Relaxed structures: In6Al

The outermost plane of In on both faces of a (100) film of In6Al was replaced by Mg, Cd or Sn. The film has 14 atoms in its cell. They relaxed, at the in-plane lattice that an earlier step gave it.

A (100) film of In6Al, about 12 Å thick, relaxed in PBE:
14
Lattice="3.3306 0 0 0 9.404 0 0 0 23.3069" pbc="T T F"
In 1.665 0.931 6.773
In 0 4.186 7.089
In 1.665 7.099 7.81
Al 0 9.355 9.212
In 1.665 2.528 9.571
In 0 5.209 10.288
In 1.665 7.858 11.225
In 0 1.206 12.082
In 1.665 3.855 13.019
In 0 6.536 13.736
Al 1.665 9.113 14.095
In 0 1.965 15.497
In 1.665 4.878 16.218
In 0 8.134 16.534

A (100) film of In6Al, about 12 Å thick, with Mg for the outermost In, relaxed in PBE:
14
Lattice="3.3306 0 0 0 9.404 0 0 0 22.7583" pbc="T T F"
Mg 1.665 1.647 6.666
In 0 4.269 6.899
In 1.665 7.107 7.345
Al 0 0.052 8.487
In 1.665 2.481 9.664
In 0 5.284 9.958
In 1.665 8.057 10.614
In 0 1.007 12.144
In 1.665 3.781 12.8
In 0 6.583 13.095
Al 1.665 9.013 14.271
In 0 1.957 15.414
In 1.665 4.795 15.86
Mg 0 7.417 16.093

A (100) film of In6Al, about 12 Å thick, with Cd for the outermost In, relaxed in PBE:
14
Lattice="3.3306 0 0 0 9.404 0 0 0 22.7583" pbc="T T F"
Cd 1.665 1.615 6.646
In 0 4.296 6.83
In 1.665 7.218 7.336
Al 0 0.123 8.553
In 1.665 2.562 9.682
In 0 5.338 9.89
In 1.665 8.056 10.639
In 0 1.008 12.12
In 1.665 3.726 12.868
In 0 6.502 13.076
Al 1.665 8.942 14.205
In 0 1.846 15.422
In 1.665 4.768 15.928
Cd 0 7.449 16.113

A (100) film of In6Al, about 12 Å thick, with Sn for the outermost In, relaxed in PBE:
14
Lattice="3.3306 0 0 0 9.404 0 0 0 22.7583" pbc="T T F"
Sn 1.665 1.394 6.215
In 0 3.981 7.195
In 1.665 6.928 7.321
Al 0 9.372 8.147
In 1.665 2.119 9.581
In 0 5.168 10.108
In 1.665 8.124 10.414
In 0 0.941 12.345
In 1.665 3.896 12.651
In 0 6.945 13.177
Al 1.665 9.096 14.611
In 0 2.137 15.438
In 1.665 5.083 15.563
Sn 0 7.671 16.544
